Tetragonal NdCuMnSn2 from first principles

The starting structure is that of PrCu2Sn2 (P4/nmm), with Pr replaced by Nd, and the Cu on one of its sites replaced by Mn.

Method
VASP relaxed the atoms and the lattice in PBE, with PBE PAW potentials (Mn_pv, Cu, Sn_d, Nd_3), a 520 eV cutoff, Gaussian smearing of 0.1 eV and 6×6×3 k-points along the computed cell's own vectors. The spins are collinear and spin–orbit coupling is left out, so no moment has an orbital part. An atom's moment is the part within a sphere round it, so the atoms' moments needn't add up to the cell's. In a test, such moments on V to Ni lay typically 0.2 to 0.4 μB from measured ordered moments. In a test, a search of spin orders like the one below ended with antiparallel spins for three in four known antiferromagnets, and with parallel ones for seven in eight ferromagnets.

Computing times, on virtual CPUs of a shared server
Method | k-points | Work | Runs | Total CPU time
PBE (VASP) | 6×6×3 | 1 cell of 10 atoms, relaxed | 8 | 3.2 h
A total includes any relaxation, mostly from another method's geometry, and further runs for band edges, spin states, other properties or references, whose cells and meshes can differ.

The 4f electrons of Nd are frozen in the core, as in Nd³⁺, so no computed moment includes theirs. By Hund's rules the free ion has 3.27 μB, from spin and orbit together, and a crystal's field can lower that. The PBE formation energy is against the pure elements, each relaxed by the same method, and has no fitted corrections. In a test on known compounds, such values lay typically 0.05 eV per atom from measured enthalpies, and over 0.18 in one case of ten. It doesn't show whether the crystal is stable against other compounds.

Structure
The crystal is tetragonal (P4/nmm). Its 10-atom cell in POSCAR format:
NdCuMnSn2
1.0
4.425 0 0
0 4.425 0
0 0 11.2062
Mn Cu Sn Nd
2 2 4 2
Direct
0 0 0
0.5 0.5 0
0 0.5 0.6342
0.5 0 0.3658
0 0 0.5
0.5 0.5 0.5
0 0.5 0.8607
0.5 0 0.1393
0 0.5 0.2534
0.5 0 0.7466

Spin moments in μB, without the 4f electrons of Nd, in the same order of atoms:
PBE: 3.50 −3.50 0.00 0.00 0.00 0.00 0.00 0.00 0.00 0.00

Results
Net spin moment of the 10-atom cell, without the 4f electrons of Nd: PBE gives 0.00 μB
Formation energy: PBE gives −0.325 eV/atom
Volume: PBE gives 21.94 Å³ per atom

In PBE the state given has antiparallel spins that cancel, and no gap or one of under 0.1 eV. Its spins started with sizes of 4 μB on Mn. The crystal was first relaxed from a start with parallel spins, and two other patterns of signs were then tried at that geometry. The lower lay 100 meV per atom of Mn below the first state, so it was relaxed in its turn and is the one given. The first had parallel spins, with a net moment of 6.77 μB for this cell. An order that wasn't tried may lie lower. The relaxation kept the symmetry of the atoms and their starting spins. Any distortions of under 0.02 Å were then averaged out.